Relaxed structures: Ta

In pure Ta, every Ta atom was replaced by Ti, Nb, W or Au. Each began in the structure of Ta, and the atoms and the lattice relaxed within its symmetry.

W (Im-3m), relaxed in LDA (VASP):
{"group": "Im-3m", "cell": {"a": 3.142}, "sites": [["W", "2a", 0, 0, 0]]}

Au (Im-3m), relaxed in LDA (VASP) (doubtful):
{"group": "Im-3m", "cell": {"a": 3.222}, "sites": [["Au", "2a", 0, 0, 0]]}
